ZrV2C2 (Immm)

This crystal was modelled from ZrNb2C2 (Immm) by replacing Nb by V.

Structure relaxed by r2SCAN in our DFT code. Relaxed separately: the hybrid HSE06 (our DFT code), PBEsol (our DFT code) and the machine-learned potential PET-MAD-S 1.6.

Computing times, on virtual CPUs of a shared AMD EPYC server
Method | k-points | One run
r2SCAN (our DFT code) | 12×12×12 | 46 s on 1 CPU
r2SCAN (GPAW) | 12×12×12 | not given
PBEsol (our DFT code) | 12×12×12 | 31 s on 1 CPU
SCAN+rVV10 (VASP) | 12×12×12 | not given
r2SCAN+SOC (our DFT code) | 12×12×12 | 92 s on 2 CPUs
HSE06 (our DFT code) | 10×10×10 | 42 s on 6 CPUs
PET-MAD-S 1.6 | n/a | under 1 s on 1 CPU
PBEsol+DMFT (w2dynamics) | 12×12×12 | not given
One run is the wall time to compute the 5-atom cell from scratch, at fixed geometry with those k-points, plus any analysis of its bands, orbitals and charges, which differs between methods. DMFT's k-points and times are for primitive cells, which can have fewer atoms, and one run covers its bands and all the iterations of its loop.

The formation energy's elemental references include diamond-cubic C. HSE06 tends to make a metal's bands too wide and its moments too large, so a GGA is often nearer to measurement. The density of states is a broadened average over interpolated bands, and can be 20% or more from the value at the Fermi level itself.

The crystal is orthorhombic (Immm). Its primitive cell in extended XYZ format, in Å:
5
Lattice="-3.1135 0 0 0 3.996 0 1.5567 -1.998 -4.95" pbc="T T T"
C 0 1.998 -3.257
C -1.557 0 -1.693
Zr 0 0 0
V -1.557 1.998 -1.95
V 0 0 -3

Property | r2SCAN | HSE06 | PBEsol | PET-MAD-S 1.6
Formation energy (eV/atom) | −0.785 | −0.809 | −0.711 | −0.751
Volume per atom (Å³) | 12.32 | 12.07 | 12.05 | 12.54
Bulk modulus (GPa) | n/a | n/a | 205 | 177
Density of states at E_F (states/eV per atom) | 0.36 | 0.28 | 0.37 | n/a
Shear modulus (GPa) | n/a | n/a | 144 | 105
Debye temperature from elasticity (K) | n/a | n/a | 705 | 608
Highest phonon at Γ (cm⁻¹) | n/a | 698 | 704 | 648

It has no band gap in r2SCAN, and the states at the Fermi level are mainly V d. It has none in HSE06 either. Dynamical mean-field theory (PBEsol+DMFT in w2dynamics; U = 4.9 eV and J = 0.64 eV on V d) describes the paramagnet at 600 K. Such results depend on U and J. The paramagnet is a Fermi liquid. It has a mass enhancement of 1.2 and no large unscreened d moment.

At 0 K, PBEsol finds no imaginary vibration at the zone centre.